Relaxed structures: ZrRe2

Films of ZrRe2 with (10-10) faces were cut to different thicknesses. Each has the bulk's composition, and bare surfaces. The in-plane lattice was held at the bulk's, and all atoms relaxed.

ZrRe2 (P63/mmc), relaxed in PBE (Quantum ESPRESSO):
{"group": "P6_3/mmc", "cell": {"a": 5.295, "c": 8.673}, "sites": [["Re", "2a", 0, 0, 0], ["Re", "6h", 0.1714, 0.3428, 0.75], ["Zr", "4f", "1/3", "2/3", 0.0613]]}

The (10-10) surface of ZrRe2 (P63/mmc), 4.6 Å film, relaxed in PBE (Quantum ESPRESSO):
12
Lattice="5.2954 0 0 0 8.673 0 0 0 16.1461" pbc="T T F"
Zr 0 0.535 6.619
Zr 0 3.801 6.619
Re 2.648 2.168 6.667
Re 1.192 6.505 7.326
Re 4.103 6.505 7.326
Re 2.648 0 8.073
Re 2.648 4.337 8.073
Re 1.192 2.168 8.82
Re 4.103 2.168 8.82
Zr 0 4.872 9.527
Re 2.648 6.505 9.479
Zr 0 8.138 9.527

The (10-10) surface of ZrRe2 (P63/mmc), 9.2 Å film, relaxed in PBE (Quantum ESPRESSO):
24
Lattice="5.2954 0 0 0 8.673 0 0 0 20.7292" pbc="T T F"
Zr 0 0.47 6.673
Re 2.648 2.168 6.714
Zr 0 3.867 6.673
Re 1.283 6.505 7.313
Re 4.013 6.505 7.313
Re 2.648 4.381 7.953
Re 2.648 8.628 7.953
Re 1.268 2.168 8.852
Re 4.027 2.168 8.852
Zr 0 4.891 9.636
Zr 0 8.118 9.636
Re 2.648 6.505 9.656
Zr 2.648 0.555 11.093
Re 0 2.168 11.073
Zr 2.648 3.782 11.093
Re 1.38 6.505 11.877
Re 3.916 6.505 11.877
Re 0 0.045 12.776
Re 0 4.292 12.776
Re 1.365 2.168 13.416
Re 3.931 2.168 13.416
Re 0 6.505 14.015
Zr 2.648 4.806 14.056
Zr 2.648 8.203 14.056

The (10-10) surface of ZrRe2 (P63/mmc), 13.7 Å film, relaxed in PBE (Quantum ESPRESSO):
36
Lattice="5.2954 0 0 0 8.673 0 0 0 25.3123" pbc="T T F"
Zr 0 0.479 6.673
Re 2.648 2.168 6.692
Zr 0 3.857 6.673
Re 1.285 6.505 7.313
Re 4.011 6.505 7.313
Re 2.648 4.376 7.945
Re 2.648 8.634 7.945
Re 1.273 2.168 8.865
Re 4.023 2.168 8.865
Zr 0 4.88 9.624
Zr 0 8.129 9.624
Re 2.648 6.505 9.678
Zr 2.648 0.546 11.105
Re 0 2.168 11.088
Zr 2.648 3.79 11.105
Re 1.366 6.505 11.888
Re 3.93 6.505 11.888
Re 0 0 12.656
Re 0 4.337 12.656
Re 1.366 2.168 13.424
Re 3.93 2.168 13.424
Zr 2.648 4.883 14.207
Re 0 6.505 14.224
Zr 2.648 8.127 14.207
Re 2.648 2.168 15.635
Zr 0 0.544 15.689
Zr 0 3.793 15.689
Re 1.273 6.505 16.447
Re 4.023 6.505 16.447
Re 2.648 0.039 17.368
Re 2.648 4.298 17.368
Re 1.285 2.168 17.999
Re 4.011 2.168 17.999
Zr 0 4.816 18.639
Re 2.648 6.505 18.621
Zr 0 8.194 18.639
